Relaxed structures from a DFT study of Sb on B's site in BN (F-43m); neutral

They can include metastable forms, forms that only their symmetry keeps from distorting, and reference structures, such as a clean host or a free molecule. Many lattices were held, and may come from another functional.

A supercell with the defect (31 B, 32 N and 1 Sb atoms), relaxed in r2SCAN:
64
Lattice="0 7.2267 0 -7.2267 0 0 0 0 7.2267" pbc="T T T"
B -5.311 1.861 0.019
B 0.001 3.608 0
B -1.861 5.311 0.019
B -5.393 5.393 0.003
B -3.609 7.226 -0.001
Sb -0.169 0.169 0.17
N -2.739 0.902 0.903
N -0.903 2.739 0.903
N -4.471 2.758 0.905
N -6.314 4.498 0.907
N -2.759 4.47 0.905
N -4.499 6.313 0.907
N -5.981 1.078 1.079
N -1.079 5.981 1.079
B -7.209 1.839 1.84
B -3.607 1.814 1.815
B -5.404 3.619 1.814
B -1.815 3.606 1.815
B -3.62 5.403 1.814
B -1.84 7.208 1.84
B -5.311 0.018 1.861
B -0.019 5.311 1.861
N -0.903 0.902 2.739
N -6.311 2.739 2.739
N -2.71 2.709 2.71
N -4.519 4.519 2.719
N -6.324 6.324 2.698
N -2.739 6.311 2.739
N -4.471 0.905 2.759
N -0.905 4.47 2.759
B -5.404 1.814 3.62
B -1.815 1.814 3.607
B -7.226 3.621 3.621
B -3.616 3.616 3.616
B -5.42 5.42 3.615
B -1.814 5.403 3.62
B -3.621 7.225 3.621
B 0.001 7.226 3.609
N -6.314 0.907 4.499
N -2.759 0.905 4.471
N -4.519 2.718 4.52
N -0.905 2.758 4.471
N -6.324 4.513 4.513
N -2.718 4.519 4.52
N -4.513 6.323 4.513
N -0.907 6.313 4.499
B -1.861 0.018 5.311
B -0.019 1.861 5.311
B -5.393 0.003 5.393
B -3.62 1.814 5.404
B -5.42 3.614 5.42
B -1.814 3.619 5.404
B -3.614 5.42 5.42
B -0.003 5.393 5.393
N -1.079 1.078 5.982
N -6.247 6.246 6.247
N -4.499 0.907 6.314
N -6.324 2.697 6.325
N -2.739 2.739 6.311
N -4.513 4.513 6.324
N -0.907 4.498 6.314
N -2.698 6.324 6.325
B -1.84 1.84 7.209
B -3.621 3.621 7.226

A supercell with the defect (107 B, 108 N and 1 Sb atoms), relaxed in r2SCAN:
216
Lattice="0 10.84 0 -10.84 0 0 0 0 10.84" pbc="T T T"
B -7.208 0.001 0
B -8.913 1.874 0.023
B -7.194 3.646 0.002
B -9.027 5.419 0
B -5.422 5.422 -0.001
B -7.217 7.217 0.001
B -3.646 7.194 0.002
B -0.001 7.209 0
B -1.874 8.914 0.022
B -9 9.001 0.006
B -5.418 9.027 0
Sb -0.166 0.168 0.166
N -6.313 0.907 0.907
N -2.742 0.899 0.898
N -4.519 2.717 0.902
N -0.899 2.742 0.899
N -8.058 2.778 0.909
N -9.928 4.521 0.905
N -6.307 4.533 0.905
N -2.717 4.52 0.901
N -8.122 6.318 0.906
N -4.533 6.307 0.904
N -0.907 6.313 0.907
N -9.93 8.103 0.911
N -6.318 8.122 0.906
N -2.778 8.058 0.909
N -8.103 9.93 0.911
N -4.521 9.928 0.905
N -9.583 1.088 1.09
N -1.088 9.585 1.088
B -10.813 1.848 1.847
B -7.19 1.826 1.825
B -3.625 1.806 1.805
B -9.011 3.638 1.817
B -5.411 3.621 1.809
B -1.806 3.625 1.806
B -10.837 5.415 1.812
B -7.217 5.424 1.811
B -3.621 5.412 1.808
B -9.023 7.212 1.813
B -5.423 7.217 1.811
B -1.825 7.19 1.825
B -7.211 9.024 1.813
B -3.638 9.011 1.817
B -5.415 10.837 1.812
B -1.848 10.813 1.847
B -8.912 0.023 1.874
B -0.022 8.914 1.873
N -4.519 0.902 2.717
N -0.899 0.899 2.741
N -9.918 2.749 2.749
N -6.304 2.721 2.721
N -2.708 2.708 2.708
N -8.117 4.528 2.72
N -4.515 4.516 2.713
N -0.902 4.52 2.717
N -9.931 6.314 2.719
N -6.322 6.323 2.716
N -2.721 6.305 2.72
N -8.125 8.125 2.713
N -4.528 8.117 2.72
N -9.935 9.936 2.707
N -6.313 9.931 2.719
N -2.749 9.919 2.748
N -8.057 0.91 2.779
N -0.909 8.058 2.778
B -7.193 0.002 3.646
B -9.01 1.818 3.638
B -5.411 1.809 3.62
B -1.806 1.806 3.624
B -10.831 3.63 3.63
B -7.216 3.62 3.62
B -3.611 3.612 3.611
B -9.026 5.422 3.621
B -5.419 5.419 3.617
B -1.809 5.412 3.62
B -7.225 7.225 3.619
B -3.62 7.217 3.62
B -0.002 7.194 3.646
B -9.029 9.029 3.617
B -5.422 9.027 3.621
B -1.817 9.011 3.638
B -10.838 10.839 3.624
B -3.63 10.831 3.629
N -9.928 0.905 4.52
N -6.307 0.905 4.533
N -2.717 0.902 4.519
N -8.117 2.72 4.528
N -4.515 2.713 4.515
N -0.902 2.717 4.519
N -9.931 4.527 4.527
N -6.32 4.521 4.521
N -2.713 4.516 4.515
N -8.127 6.325 4.522
N -4.521 6.32 4.52
N -0.905 6.307 4.532
N -9.933 8.123 4.523
N -6.325 8.127 4.522
N -2.72 8.117 4.527
N -8.123 9.933 4.523
N -4.527 9.931 4.527
N -0.905 9.928 4.52
B -9.027 0 5.418
B -5.422 0 5.422
B -10.837 1.812 5.414
B -7.217 1.812 5.423
B -3.621 1.809 5.411
B -9.026 3.622 5.421
B -5.419 3.617 5.419
B -1.809 3.621 5.411
B -7.225 5.423 5.423
B -3.617 5.419 5.419
B 0.001 5.422 5.422
B -9.03 7.226 5.423
B -5.423 7.225 5.423
B -1.811 7.217 5.423
B -7.226 9.03 5.423
B -3.621 9.027 5.421
B 0 9.027 5.418
B -1.812 10.837 5.415
N -8.122 0.906 6.318
N -4.533 0.905 6.306
N -0.907 0.907 6.313
N -9.931 2.719 6.313
N -6.323 2.716 6.322
N -2.721 2.721 6.304
N -8.127 4.522 6.325
N -4.521 4.521 6.32
N -0.905 4.533 6.307
N -9.935 6.323 6.322
N -6.325 6.325 6.325
N -2.716 6.323 6.322
N -8.129 8.128 6.325
N -4.522 8.127 6.325
N -0.906 8.122 6.318
N -9.935 9.935 6.318
N -6.323 9.935 6.322
N -2.719 9.931 6.313
B -7.217 0.002 7.216
B -3.647 0.002 7.193
B -0.001 0.001 7.208
B -9.023 1.814 7.211
B -5.423 1.812 7.217
B -1.826 1.826 7.189
B -7.225 3.62 7.224
B -3.62 3.62 7.216
B -0.002 3.646 7.193
B -9.03 5.424 7.226
B -5.423 5.423 7.224
B -1.811 5.424 7.217
B -7.227 7.227 7.227
B -3.619 7.225 7.224
B -0.001 7.217 7.216
B -9.031 9.031 7.218
B -5.423 9.03 7.226
B -1.814 9.024 7.211
N -9.93 0.911 8.103
N -6.318 0.906 8.122
N -2.779 0.91 8.057
N -8.125 2.714 8.125
N -4.528 2.72 8.116
N -0.91 2.779 8.057
N -9.933 4.523 8.123
N -6.325 4.522 8.126
N -2.72 4.528 8.116
N -8.129 6.325 8.128
N -4.522 6.325 8.126
N -0.906 6.318 8.122
N -9.939 8.114 8.114
N -6.325 8.128 8.128
N -2.714 8.125 8.125
N -8.114 9.939 8.114
N -4.523 9.933 8.123
N -0.911 9.93 8.103
B -1.874 0.023 8.912
B -0.023 1.874 8.913
B -9 0.006 9
B -5.418 0 9.026
B -7.211 1.814 9.023
B -3.638 1.818 9.01
B -9.029 3.617 9.029
B -5.422 3.622 9.026
B -1.818 3.638 9.011
B -7.226 5.424 9.03
B -3.621 5.422 9.026
B 0 5.419 9.027
B -9.031 7.219 9.031
B -5.423 7.226 9.03
B -1.814 7.212 9.023
B -7.218 9.031 9.031
B -3.617 9.029 9.029
B -0.006 9.001 9
N -1.09 1.088 9.582
N -8.103 0.911 9.93
N -4.521 0.905 9.928
N -9.936 2.706 9.936
N -6.314 2.719 9.931
N -2.749 2.749 9.918
N -8.124 4.523 9.933
N -4.527 4.527 9.93
N -0.905 4.521 9.928
N -9.935 6.318 9.934
N -6.323 6.323 9.934
N -2.719 6.314 9.931
N -8.114 8.114 9.939
N -4.523 8.123 9.932
N -0.911 8.103 9.93
N -9.853 9.854 9.853
N -6.318 9.935 9.934
N -2.707 9.936 9.935
B -5.415 1.812 10.837
B -1.848 1.848 10.813
B -10.838 3.624 10.838
B -3.63 3.63 10.831
B -1.812 5.415 10.837
B -3.624 10.839 10.838

A supercell with the defect (31 B, 32 N and 1 Sb atoms), relaxed in HSE06 with r2SCAN's correction to the forces for the k-mesh:
64
Lattice="0 7.1949 0 -7.1949 0 0 0 0 7.1949" pbc="T T T"
B -5.285 1.854 0.013
B -1.852 5.289 0.013
B -5.368 5.371 0.001
Sb -0.167 0.172 0.167
N -2.725 0.897 0.898
N -4.451 2.745 0.9
N -0.898 2.725 0.897
N -6.286 4.478 0.902
N -2.746 4.45 0.9
N -4.479 6.284 0.902
N -5.955 1.072 1.073
N -1.074 5.958 1.073
B -7.175 1.831 1.828
B -3.589 1.806 1.803
B -5.378 3.603 1.803
B -1.804 3.592 1.803
B -3.601 5.38 1.803
B -1.83 7.176 1.829
B -5.286 0.016 1.851
B -0.014 5.289 1.851
N -4.451 0.9 2.745
N -0.898 0.897 2.725
N -6.283 2.726 2.726
N -2.698 2.697 2.697
N -4.499 4.498 2.706
N -0.901 4.45 2.745
N -6.296 6.295 2.684
N -2.727 6.281 2.727
B -7.192 0 3.59
B -5.378 1.807 3.6
B -1.804 1.806 3.589
B -7.191 3.606 3.602
B -3.598 3.6 3.597
B -5.394 5.396 3.596
B -1.804 5.38 3.6
B -3.603 7.193 3.603
N -6.286 0.901 4.478
N -2.746 0.9 4.45
N -4.499 2.705 4.498
N -0.901 2.745 4.45
N -6.295 4.492 4.492
N -2.706 4.498 4.498
N -4.493 6.294 4.492
N -0.903 6.284 4.478
B -1.852 0.016 5.285
B -0.014 1.854 5.285
B -5.368 0.004 5.367
B -3.601 1.807 5.377
B -5.394 3.599 5.393
B -1.804 3.603 5.377
B -3.597 5.396 5.393
B -0.002 5.371 5.367
N -1.074 1.073 5.955
N -6.221 6.22 6.22
N -4.479 0.901 6.285
N -6.296 2.684 6.295
N -2.727 2.726 6.282
N -4.493 4.492 6.294
N -0.903 4.478 6.285
N -2.685 6.295 6.295
B -3.591 0 7.191
B -1.829 1.832 7.174
B -7.192 3.594 7.192
B -3.603 3.606 7.19

A supercell with the defect (31 B, 32 N and 1 Sb atoms), relaxed in PBEsol with r2SCAN's correction to the forces for the k-mesh:
64
Lattice="0 7.2134 0 -7.2134 0 0 0 0 7.2134" pbc="T T T"
B -5.3 1.86 0.012
B -1.857 5.304 0.013
B -5.38 5.384 0.001
Sb -0.163 0.169 0.162
N -2.728 0.898 0.899
N -0.9 2.727 0.899
N -4.461 2.753 0.903
N -6.303 4.49 0.904
N -2.754 4.46 0.903
N -4.491 6.301 0.904
N -5.967 1.084 1.086
N -1.087 5.971 1.086
B -7.189 1.84 1.836
B -3.598 1.811 1.807
B -5.391 3.614 1.808
B -1.808 3.601 1.807
B -3.611 5.393 1.808
B -1.838 7.19 1.838
B -5.299 0.016 1.857
B -0.014 5.304 1.856
N -0.9 0.898 2.727
N -6.298 2.734 2.735
N -2.704 2.703 2.703
N -4.511 4.509 2.713
N -6.312 6.311 2.692
N -2.736 6.296 2.735
N -4.461 0.902 2.754
N -0.904 4.46 2.753
B -7.211 0 3.599
B -5.39 1.811 3.61
B -1.808 1.811 3.597
B -7.209 3.616 3.612
B -3.607 3.609 3.606
B -5.407 5.41 3.605
B -1.809 5.393 3.611
B -3.614 7.211 3.613
N -6.303 0.903 4.49
N -2.755 0.902 4.461
N -4.511 2.712 4.51
N -0.904 2.753 4.46
N -6.312 4.503 4.503
N -2.714 4.509 4.51
N -4.504 6.31 4.503
N -0.905 6.301 4.49
B -1.858 0.016 5.299
B -0.013 1.86 5.299
B -5.38 0.005 5.379
B -3.611 1.811 5.389
B -5.407 3.608 5.407
B -1.809 3.614 5.39
B -3.606 5.41 5.407
B -0.002 5.384 5.38
N -1.087 1.084 5.966
N -6.229 6.228 6.228
N -4.491 0.903 6.302
N -6.313 2.69 6.312
N -2.736 2.734 6.298
N -4.504 4.503 6.311
N -0.905 4.49 6.302
N -2.693 6.311 6.311
B -3.6 0 7.21
B -1.837 1.84 7.188
B -7.211 3.603 7.21
B -3.613 3.616 7.208
